Relaxed structures: HfZrTiN3

In HfZrTiN3, every Zr atom was replaced by Nb or Sn. Each began in the structure of HfZrTiN3, and the atoms and the lattice relaxed within its symmetry.

HfZrTiN3 (I4mm), relaxed in r2SCAN:
{"group": "I4mm", "cell": {"a": 3.159, "c": 13.458}, "sites": [["Hf", "2a", 0, 0, 0.3393], ["N", "2a", 0, 0, 0.1679], ["N", "2a", 0, 0, 0.497], ["N", "2a", 0, 0, 0.8352], ["Ti", "2a", 0, 0, 0.0021], ["Zr", "2a", 0, 0, 0.6585]]}

HfSnTiN3 (I4mm), relaxed in PBEsol:
{"group": "I4mm", "cell": {"a": 3.144, "c": 14.057}, "sites": [["Hf", "2a", 0, 0, 0.3455], ["N", "2a", 0, 0, 0.1674], ["N", "2a", 0, 0, 0.5002], ["N", "2a", 0, 0, 0.8375], ["Sn", "2a", 0, 0, 0.6594], ["Ti", "2a", 0, 0, 0.9901]]}

HfNbTiN3 (I4mm), held on the lattice of HfZrTiN3, relaxed in r2SCAN:
{"group": "I4mm", "cell": {"a": 3.159, "c": 13.458}, "sites": [["Hf", "2a", 0, 0, 0.3364], ["N", "2a", 0, 0, 0.1691], ["N", "2a", 0, 0, 0.4956], ["N", "2a", 0, 0, 0.834], ["Nb", "2a", 0, 0, 0.6547], ["Ti", "2a", 0, 0, 0.0102]]}

HfNbTiN3 (I4mm), held on the lattice of HfZrTiN3, relaxed in PBEsol:
{"group": "I4mm", "cell": {"a": 3.141, "c": 13.334}, "sites": [["Hf", "2a", 0, 0, 0.3356], ["N", "2a", 0, 0, 0.1672], ["N", "2a", 0, 0, 0.4969], ["N", "2a", 0, 0, 0.8347], ["Nb", "2a", 0, 0, 0.6569], ["Ti", "2a", 0, 0, 0.0087]]}
